Relaxed structures: V5Pd

In V5Pd, a fraction x of the V atoms was replaced by Ta. Every composition used one cell of 6 atoms with 5 of these sites, and the atoms and the lattice relaxed.

V5Pd (Cmmm), relaxed in PBEsol (VASP):
{"group": "Cmmm", "cell": {"a": 4.331, "b": 12.225, "c": 2.982}, "sites": [["Pd", "2c", 0, 0.5, 0.5], ["V", "2a", 0, 0, 0], ["V", "4i", 0, 0.3235, 0], ["V", "4j", 0, 0.1643, 0.5]]}

V5Pd (Cmmm), relaxed in optPBE-vdW (VASP):
{"group": "Cmmm", "cell": {"a": 4.4, "b": 12.377, "c": 3.023}, "sites": [["Pd", "2c", 0, 0.5, 0.5], ["V", "2a", 0, 0, 0], ["V", "4i", 0, 0.3229, 0], ["V", "4j", 0, 0.1646, 0.5]]}

TaV4Pd (Cmmm), relaxed in PBEsol (VASP):
{"group": "Cmmm", "cell": {"a": 4.44, "b": 12.456, "c": 3.046}, "sites": [["Pd", "2c", 0, 0.5, 0.5], ["Ta", "2a", 0, 0, 0], ["V", "4i", 0, 0.3217, 0], ["V", "4j", 0, 0.171, 0.5]]}

TaV4Pd (Cmmm), relaxed in optPBE-vdW (VASP):
{"group": "Cmmm", "cell": {"a": 4.509, "b": 12.622, "c": 3.087}, "sites": [["Pd", "2c", 0, 0.5, 0.5], ["Ta", "2a", 0, 0, 0], ["V", "4i", 0, 0.3211, 0], ["V", "4j", 0, 0.1714, 0.5]]}

Ta3V2Pd (Cmmm), relaxed in PBEsol (VASP):
{"group": "Cmmm", "cell": {"a": 4.556, "b": 12.961, "c": 3.161}, "sites": [["Pd", "2c", 0, 0.5, 0.5], ["Ta", "2a", 0, 0, 0], ["Ta", "4i", 0, 0.3261, 0], ["V", "4j", 0, 0.164, 0.5]]}

Ta3V2Pd (Cmmm), relaxed in optPBE-vdW (VASP):
{"group": "Cmmm", "cell": {"a": 4.626, "b": 13.133, "c": 3.199}, "sites": [["Pd", "2c", 0, 0.5, 0.5], ["Ta", "2a", 0, 0, 0], ["Ta", "4i", 0, 0.3255, 0], ["V", "4j", 0, 0.1642, 0.5]]}

Ta4VPd (Amm2), relaxed in PBEsol (VASP):
{"group": "Amm2", "cell": {"a": 3.232, "b": 4.594, "c": 13.203}, "sites": [["Pd", "2b", 0.5, 0, 0.4995], ["Ta", "2a", 0, 0, 0.0072], ["Ta", "2a", 0, 0, 0.326], ["Ta", "2a", 0, 0, 0.6673], ["Ta", "2b", 0.5, 0, 0.8357], ["V", "2b", 0.5, 0, 0.1643]]}

Ta4VPd (Amm2), relaxed in optPBE-vdW (VASP):
{"group": "Amm2", "cell": {"a": 3.268, "b": 4.67, "c": 13.379}, "sites": [["Pd", "2b", 0.5, 0, 0.4992], ["Ta", "2a", 0, 0, 0.0076], ["Ta", "2a", 0, 0, 0.3252], ["Ta", "2a", 0, 0, 0.6677], ["Ta", "2b", 0.5, 0, 0.8356], ["V", "2b", 0.5, 0, 0.1646]]}

Ta5Pd (Cmmm), relaxed in PBEsol (VASP):
{"group": "Cmmm", "cell": {"a": 4.613, "b": 13.446, "c": 3.303}, "sites": [["Pd", "2c", 0, 0.5, 0.5], ["Ta", "2a", 0, 0, 0], ["Ta", "4i", 0, 0.3326, 0], ["Ta", "4j", 0, 0.1645, 0.5]]}

Ta5Pd (Cmmm), relaxed in optPBE-vdW (VASP):
{"group": "Cmmm", "cell": {"a": 4.686, "b": 13.628, "c": 3.342}, "sites": [["Pd", "2c", 0, 0.5, 0.5], ["Ta", "2a", 0, 0, 0], ["Ta", "4i", 0, 0.3323, 0], ["Ta", "4j", 0, 0.1648, 0.5]]}
